Relaxed structures: Cs2Na2Mg4As3P

Hydrostatic pressure was applied to Cs2Na2Mg4As3P. The atoms and the lattice relaxed at each pressure.

Cs2Na2Mg4As3P (I4mm), at 2 GPa, relaxed in r2SCAN (our DFT code):
{"group": "I4mm", "cell": {"a": 6.2, "c": 16.581}, "sites": [["As", "2a", 0, 0, 0.713], ["As", "4b", 0, 0.5, 0.3957], ["Cs", "2a", 0, 0, 0.0044], ["Cs", "2a", 0, 0, 0.5002], ["Mg", "8c", 0.248, 0.248, 0.3085], ["Na", "4b", 0, 0.5, 0.1668], ["P", "2a", 0, 0, 0.2195]]}

Cs2Na2Mg4As3P (I4mm), at 2 GPa, relaxed in PBEsol (our DFT code):
{"group": "I4mm", "cell": {"a": 6.182, "c": 16.139}, "sites": [["As", "2a", 0, 0, 0.7118], ["As", "4b", 0, 0.5, 0.4011], ["Cs", "2a", 0, 0, 0.0037], ["Cs", "2a", 0, 0, 0.4992], ["Mg", "8c", 0.2481, 0.2481, 0.3096], ["Na", "4b", 0, 0.5, 0.1613], ["P", "2a", 0, 0, 0.2184]]}

Cs2Na2Mg4As3P (I4mm), at 4 GPa, relaxed in r2SCAN (our DFT code):
{"group": "I4mm", "cell": {"a": 6.124, "c": 16.062}, "sites": [["As", "2a", 0, 0, 0.7123], ["As", "4b", 0, 0.5, 0.3999], ["Cs", "2a", 0, 0, 0.0059], ["Cs", "2a", 0, 0, 0.5013], ["Mg", "8c", 0.2482, 0.2482, 0.3093], ["Na", "4b", 0, 0.5, 0.1607], ["P", "2a", 0, 0, 0.2185]]}

Cs2Na2Mg4As3P (I4mm), at 4 GPa, relaxed in PBEsol (our DFT code):
{"group": "I4mm", "cell": {"a": 6.116, "c": 15.58}, "sites": [["As", "2a", 0, 0, 0.7116], ["As", "4b", 0, 0.5, 0.4059], ["Cs", "2a", 0, 0, 0.0048], ["Cs", "2a", 0, 0, 0.5], ["Mg", "8c", 0.2482, 0.2482, 0.3106], ["Na", "4b", 0, 0.5, 0.154], ["P", "2a", 0, 0, 0.2178]]}

Cs2Na2Mg4As3P (I4mm), at 8 GPa, relaxed in r2SCAN (our DFT code):
{"group": "I4mm", "cell": {"a": 6.015, "c": 15.302}, "sites": [["As", "2a", 0, 0, 0.7123], ["As", "4b", 0, 0.5, 0.4066], ["Cs", "2a", 0, 0, 0.0073], ["Cs", "2a", 0, 0, 0.5024], ["Mg", "8c", 0.2483, 0.2483, 0.3107], ["Na", "4b", 0, 0.5, 0.1502], ["P", "2a", 0, 0, 0.218]]}

Cs2Na2Mg4As3P (I4mm), at 8 GPa, relaxed in PBEsol (our DFT code):
{"group": "I4mm", "cell": {"a": 6.006, "c": 14.898}, "sites": [["As", "2a", 0, 0, 0.7116], ["As", "4b", 0, 0.5, 0.412], ["Cs", "2a", 0, 0, 0.0058], ["Cs", "2a", 0, 0, 0.5008], ["Mg", "8c", 0.2483, 0.2483, 0.3119], ["Na", "4b", 0, 0.5, 0.1447], ["P", "2a", 0, 0, 0.2173]]}

Cs2Na2Mg4As3P (I4mm), at 8 GPa, relaxed in TM (VASP):
{"group": "I4mm", "cell": {"a": 5.988, "c": 15.086}, "sites": [["As", "2a", 0, 0, 0.7115], ["As", "4b", 0, 0.5, 0.4094], ["Cs", "2a", 0, 0, 0.0064], ["Cs", "2a", 0, 0, 0.5013], ["Mg", "8c", 0.2482, 0.2482, 0.3111], ["Na", "4b", 0, 0.5, 0.1483], ["P", "2a", 0, 0, 0.2173]]}
